Relaxed structures: SO2

The crystal structure of SO2 was changed from Aea2 to anatase, rutile or fluorite. The composition was held, and the atoms and the lattice relaxed within each structure's symmetry.

SO2 (Aea2), relaxed in LDA (GPAW):
{"group": "Aea2", "cell": {"a": 5.657, "b": 5.53, "c": 5.763}, "sites": [["O", "8b", 0.1483, 0.3382, 0.3765], ["S", "4a", 0, 0, 0.0109]]}

SO2 (Aea2), relaxed in vdW-DF3-opt2 (Quantum ESPRESSO):
{"group": "Aea2", "cell": {"a": 5.932, "b": 5.78, "c": 6.013}, "sites": [["O", "8b", 0.1426, 0.3432, 0.3785], ["S", "4a", 0, 0, 0.007]]}

SO2 (Aea2), relaxed in r2SCAN+rVV10 (VASP):
{"group": "Aea2", "cell": {"a": 5.819, "b": 5.739, "c": 5.93}, "sites": [["O", "8b", 0.1444, 0.3455, 0.3786], ["S", "4a", 0, 0, 0.0069]]}

SO2 (Aea2), relaxed in vdW-DF2 (SIESTA):
{"group": "Aea2", "cell": {"a": 5.978, "b": 5.874, "c": 5.904}, "sites": [["O", "8b", 0.146, 0.3416, 0.3762], ["S", "4a", 0, 0, 0.0116]]}

SO2 (I41/amd), unstable to distortion according to a learned potential, relaxed in r2SCAN+D3(BJ) (VASP):
{"group": "I4_1/amd", "origin": 2, "cell": {"a": 3.884, "c": 8.548}, "sites": [["O", "8e", 0, 0.25, 0.0946], ["S", "4a", 0, 0.25, 0.875]]}

SO2 (I41/amd), unstable to distortion according to a learned potential, relaxed in rev-vdW-DF2 (VASP):
{"group": "I4_1/amd", "origin": 2, "cell": {"a": 3.906, "c": 8.708}, "sites": [["O", "8e", 0, 0.25, 0.0933], ["S", "4a", 0, 0.25, 0.875]]}

SO2 (I41/amd), unstable to distortion according to a learned potential, relaxed in LDA (GPAW):
{"group": "I4_1/amd", "origin": 2, "cell": {"a": 3.84, "c": 8.574}, "sites": [["O", "8e", 0, 0.25, 0.0936], ["S", "4a", 0, 0.25, 0.875]]}

SO2 (I41/amd), unstable to distortion according to a learned potential, relaxed in vdW-DF3-opt2 (Quantum ESPRESSO):
{"group": "I4_1/amd", "origin": 2, "cell": {"a": 3.911, "c": 8.693}, "sites": [["O", "8e", 0, 0.25, 0.0935], ["S", "4a", 0, 0.25, 0.875]]}

SO2 (I41/amd), unstable to distortion according to a learned potential, relaxed in r2SCAN+rVV10 (VASP):
{"group": "I4_1/amd", "origin": 2, "cell": {"a": 3.885, "c": 8.533}, "sites": [["O", "8e", 0, 0.25, 0.0952], ["S", "4a", 0, 0.25, 0.875]]}

SO2 (I41/amd), unstable to distortion according to a learned potential, relaxed in vdW-DF2 (SIESTA):
{"group": "I4_1/amd", "origin": 2, "cell": {"a": 4.073, "c": 9.242}, "sites": [["O", "8e", 0, 0.25, 0.0886], ["S", "4a", 0, 0.25, 0.875]]}

SO2 (P42/mnm), unstable to distortion according to a learned potential, relaxed in r2SCAN+D3(BJ) (VASP):
{"group": "P4_2/mnm", "cell": {"a": 4.615, "c": 2.865}, "sites": [["O", "4f", 0.199, 0.801, 0.5], ["S", "2a", 0, 0, 0]]}

SO2 (P42/mnm), unstable to distortion according to a learned potential, relaxed in rev-vdW-DF2 (VASP):
{"group": "P4_2/mnm", "cell": {"a": 4.624, "c": 2.923}, "sites": [["O", "4f", 0.1986, 0.8014, 0.5], ["S", "2a", 0, 0, 0]]}

SO2 (P42/mnm), unstable to distortion according to a learned potential, relaxed in LDA (GPAW):
{"group": "P4_2/mnm", "cell": {"a": 4.576, "c": 2.85}, "sites": [["O", "4f", 0.1983, 0.8017, 0.5], ["S", "2a", 0, 0, 0]]}

SO2 (P42/mnm), unstable to distortion according to a learned potential, relaxed in vdW-DF3-opt2 (Quantum ESPRESSO):
{"group": "P4_2/mnm", "cell": {"a": 4.638, "c": 2.914}, "sites": [["O", "4f", 0.1978, 0.8022, 0.5], ["S", "2a", 0, 0, 0]]}

SO2 (P42/mnm), unstable to distortion according to a learned potential, relaxed in r2SCAN+rVV10 (VASP):
{"group": "P4_2/mnm", "cell": {"a": 4.601, "c": 2.88}, "sites": [["O", "4f", 0.2002, 0.7998, 0.5], ["S", "2a", 0, 0, 0]]}

SO2 (P42/mnm), unstable to distortion according to a learned potential, relaxed in vdW-DF2 (SIESTA):
{"group": "P4_2/mnm", "cell": {"a": 4.764, "c": 3.115}, "sites": [["O", "4f", 0.1979, 0.8021, 0.5], ["S", "2a", 0, 0, 0]]}

SO2 (Fm-3m), unstable to distortion according to a learned potential, relaxed in r2SCAN+D3(BJ) (VASP):
{"group": "Fm-3m", "cell": {"a": 4.861}, "sites": [["O", "8c", 0.25, 0.25, 0.25], ["S", "4a", 0, 0, 0]]}

SO2 (Fm-3m), unstable to distortion according to a learned potential, relaxed in rev-vdW-DF2 (VASP):
{"group": "Fm-3m", "cell": {"a": 4.9}, "sites": [["O", "8c", 0.25, 0.25, 0.25], ["S", "4a", 0, 0, 0]]}

SO2 (Fm-3m), unstable to distortion according to a learned potential, relaxed in LDA (GPAW):
{"group": "Fm-3m", "cell": {"a": 4.806}, "sites": [["O", "8c", 0.25, 0.25, 0.25], ["S", "4a", 0, 0, 0]]}

SO2 (Fm-3m), unstable to distortion according to a learned potential, relaxed in vdW-DF3-opt2 (Quantum ESPRESSO):
{"group": "Fm-3m", "cell": {"a": 4.9}, "sites": [["O", "8c", 0.25, 0.25, 0.25], ["S", "4a", 0, 0, 0]]}

SO2 (Fm-3m), unstable to distortion according to a learned potential, relaxed in r2SCAN+rVV10 (VASP):
{"group": "Fm-3m", "cell": {"a": 4.863}, "sites": [["O", "8c", 0.25, 0.25, 0.25], ["S", "4a", 0, 0, 0]]}

SO2 (Fm-3m), unstable to distortion according to a learned potential, relaxed in vdW-DF2 (SIESTA):
{"group": "Fm-3m", "cell": {"a": 5.144}, "sites": [["O", "8c", 0.25, 0.25, 0.25], ["S", "4a", 0, 0, 0]]}
